Relaxed structures: Hf4Ru5Zn

In Hf4Ru5Zn, every Zn atom was replaced by Li, Ga or In. Each began in the structure of Hf4Ru5Zn, and the atoms and the lattice relaxed within its symmetry.

Hf4Ru5Zn (P4/mmm), relaxed in vdW-DF3-opt1 (Quantum ESPRESSO):
{"group": "P4/mmm", "cell": {"a": 3.199, "c": 15.53}, "sites": [["Hf", "2g", 0, 0, 0.1046], ["Hf", "2g", 0, 0, 0.3137], ["Ru", "1c", 0.5, 0.5, 0], ["Ru", "2h", 0.5, 0.5, 0.2049], ["Ru", "2h", 0.5, 0.5, 0.4094], ["Zn", "1b", 0, 0, 0.5]]}

Hf4Ru5Zn (P4/mmm), relaxed in r2SCAN+SOC (our DFT code):
{"group": "P4/mmm", "cell": {"a": 3.214, "c": 15.621}, "sites": [["Hf", "2g", 0, 0, 0.1045], ["Hf", "2g", 0, 0, 0.3135], ["Ru", "1c", 0.5, 0.5, 0], ["Ru", "2h", 0.5, 0.5, 0.2049], ["Ru", "2h", 0.5, 0.5, 0.4096], ["Zn", "1b", 0, 0, 0.5]]}

Hf4Ru5Zn (P4/mmm), relaxed in optB88-vdW (CP2K):
{"group": "P4/mmm", "cell": {"a": 3.227, "c": 15.678}, "sites": [["Hf", "2g", 0, 0, 0.1044], ["Hf", "2g", 0, 0, 0.3132], ["Ru", "1c", 0.5, 0.5, 0], ["Ru", "2h", 0.5, 0.5, 0.2042], ["Ru", "2h", 0.5, 0.5, 0.4083], ["Zn", "1b", 0, 0, 0.5]]}

Hf4Ru5Li (P4/mmm), relaxed in PBEsol (our DFT code):
{"group": "P4/mmm", "cell": {"a": 3.194, "c": 15.412}, "sites": [["Hf", "2g", 0, 0, 0.1055], ["Hf", "2g", 0, 0, 0.3168], ["Li", "1b", 0, 0, 0.5], ["Ru", "1c", 0.5, 0.5, 0], ["Ru", "2h", 0.5, 0.5, 0.2062], ["Ru", "2h", 0.5, 0.5, 0.4112]]}

Hf4Ru5Li (P4/mmm), relaxed in vdW-DF3-opt1 (Quantum ESPRESSO):
{"group": "P4/mmm", "cell": {"a": 3.196, "c": 15.437}, "sites": [["Hf", "2g", 0, 0, 0.1054], ["Hf", "2g", 0, 0, 0.3166], ["Li", "1b", 0, 0, 0.5], ["Ru", "1c", 0.5, 0.5, 0], ["Ru", "2h", 0.5, 0.5, 0.2058], ["Ru", "2h", 0.5, 0.5, 0.4102]]}

Hf4Ru5Li (P4/mmm), relaxed in r2SCAN+SOC (our DFT code):
{"group": "P4/mmm", "cell": {"a": 3.213, "c": 15.51}, "sites": [["Hf", "2g", 0, 0, 0.1054], ["Hf", "2g", 0, 0, 0.3165], ["Li", "1b", 0, 0, 0.5], ["Ru", "1c", 0.5, 0.5, 0], ["Ru", "2h", 0.5, 0.5, 0.2059], ["Ru", "2h", 0.5, 0.5, 0.4106]]}

Hf4Ru5Ga (P4/mmm), relaxed in PBEsol (our DFT code):
{"group": "P4/mmm", "cell": {"a": 3.189, "c": 15.649}, "sites": [["Ga", "1b", 0, 0, 0.5], ["Hf", "2g", 0, 0, 0.1037], ["Hf", "2g", 0, 0, 0.3111], ["Ru", "1c", 0.5, 0.5, 0], ["Ru", "2h", 0.5, 0.5, 0.2045], ["Ru", "2h", 0.5, 0.5, 0.4088]]}

Hf4Ru5Ga (P4/mmm), relaxed in vdW-DF3-opt1 (Quantum ESPRESSO):
{"group": "P4/mmm", "cell": {"a": 3.193, "c": 15.654}, "sites": [["Ga", "1b", 0, 0, 0.5], ["Hf", "2g", 0, 0, 0.1037], ["Hf", "2g", 0, 0, 0.3111], ["Ru", "1c", 0.5, 0.5, 0], ["Ru", "2h", 0.5, 0.5, 0.2043], ["Ru", "2h", 0.5, 0.5, 0.4083]]}

Hf4Ru5Ga (P4/mmm), relaxed in r2SCAN+SOC (our DFT code):
{"group": "P4/mmm", "cell": {"a": 3.206, "c": 15.745}, "sites": [["Ga", "1b", 0, 0, 0.5], ["Hf", "2g", 0, 0, 0.1037], ["Hf", "2g", 0, 0, 0.311], ["Ru", "1c", 0.5, 0.5, 0], ["Ru", "2h", 0.5, 0.5, 0.2045], ["Ru", "2h", 0.5, 0.5, 0.4091]]}

Hf4Ru5In (P4/mmm), relaxed in PBEsol (our DFT code):
{"group": "P4/mmm", "cell": {"a": 3.214, "c": 15.939}, "sites": [["Hf", "2g", 0, 0, 0.1014], ["Hf", "2g", 0, 0, 0.3042], ["In", "1b", 0, 0, 0.5], ["Ru", "1c", 0.5, 0.5, 0], ["Ru", "2h", 0.5, 0.5, 0.1992], ["Ru", "2h", 0.5, 0.5, 0.3968]]}

Hf4Ru5In (P4/mmm), relaxed in vdW-DF3-opt1 (Quantum ESPRESSO):
{"group": "P4/mmm", "cell": {"a": 3.217, "c": 15.954}, "sites": [["Hf", "2g", 0, 0, 0.1013], ["Hf", "2g", 0, 0, 0.3041], ["In", "1b", 0, 0, 0.5], ["Ru", "1c", 0.5, 0.5, 0], ["Ru", "2h", 0.5, 0.5, 0.1989], ["Ru", "2h", 0.5, 0.5, 0.3962]]}

Hf4Ru5In (P4/mmm), relaxed in r2SCAN+SOC (our DFT code):
{"group": "P4/mmm", "cell": {"a": 3.231, "c": 16.047}, "sites": [["Hf", "2g", 0, 0, 0.1014], ["Hf", "2g", 0, 0, 0.3041], ["In", "1b", 0, 0, 0.5], ["Ru", "1c", 0.5, 0.5, 0], ["Ru", "2h", 0.5, 0.5, 0.1991], ["Ru", "2h", 0.5, 0.5, 0.397]]}

Hf4Ru5In (P4/mmm), relaxed in HSE06 (our DFT code):
{"group": "P4/mmm", "cell": {"a": 3.229, "c": 16.047}, "sites": [["Hf", "2g", 0, 0, 0.1014], ["Hf", "2g", 0, 0, 0.3043], ["In", "1b", 0, 0, 0.5], ["Ru", "1c", 0.5, 0.5, 0], ["Ru", "2h", 0.5, 0.5, 0.1992], ["Ru", "2h", 0.5, 0.5, 0.3972]]}

Hf4Ru5In (P4/mmm), relaxed in optB88-vdW (CP2K):
{"group": "P4/mmm", "cell": {"a": 3.244, "c": 16.129}, "sites": [["Hf", "2g", 0, 0, 0.1011], ["Hf", "2g", 0, 0, 0.3033], ["In", "1b", 0, 0, 0.5], ["Ru", "1c", 0.5, 0.5, 0], ["Ru", "2h", 0.5, 0.5, 0.1979], ["Ru", "2h", 0.5, 0.5, 0.3942]]}

Hf4Ru5Li (P4/mmm), held on the lattice of Hf4Ru5Zn, relaxed in r2SCAN (our DFT code):
{"group": "P4/mmm", "cell": {"a": 3.216, "c": 15.622}, "sites": [["Hf", "2g", 0, 0, 0.1052], ["Hf", "2g", 0, 0, 0.3159], ["Li", "1b", 0, 0, 0.5], ["Ru", "1c", 0.5, 0.5, 0], ["Ru", "2h", 0.5, 0.5, 0.2053], ["Ru", "2h", 0.5, 0.5, 0.4091]]}

Hf4Ru5Li (P4/mmm), held on the lattice of Hf4Ru5Zn, relaxed in PBEsol (our DFT code):
{"group": "P4/mmm", "cell": {"a": 3.196, "c": 15.52}, "sites": [["Hf", "2g", 0, 0, 0.1054], ["Hf", "2g", 0, 0, 0.3164], ["Li", "1b", 0, 0, 0.5], ["Ru", "1c", 0.5, 0.5, 0], ["Ru", "2h", 0.5, 0.5, 0.2059], ["Ru", "2h", 0.5, 0.5, 0.4105]]}

Hf4Ru5Li (P4/mmm), held on the lattice of Hf4Ru5Zn, relaxed in vdW-DF3-opt1 (Quantum ESPRESSO):
{"group": "P4/mmm", "cell": {"a": 3.199, "c": 15.53}, "sites": [["Hf", "2g", 0, 0, 0.1053], ["Hf", "2g", 0, 0, 0.3162], ["Li", "1b", 0, 0, 0.5], ["Ru", "1c", 0.5, 0.5, 0], ["Ru", "2h", 0.5, 0.5, 0.2055], ["Ru", "2h", 0.5, 0.5, 0.4095]]}

Hf4Ru5Li (P4/mmm), held on the lattice of Hf4Ru5Zn, relaxed in r2SCAN+SOC (our DFT code):
{"group": "P4/mmm", "cell": {"a": 3.214, "c": 15.621}, "sites": [["Hf", "2g", 0, 0, 0.1052], ["Hf", "2g", 0, 0, 0.316], ["Li", "1b", 0, 0, 0.5], ["Ru", "1c", 0.5, 0.5, 0], ["Ru", "2h", 0.5, 0.5, 0.2055], ["Ru", "2h", 0.5, 0.5, 0.4097]]}
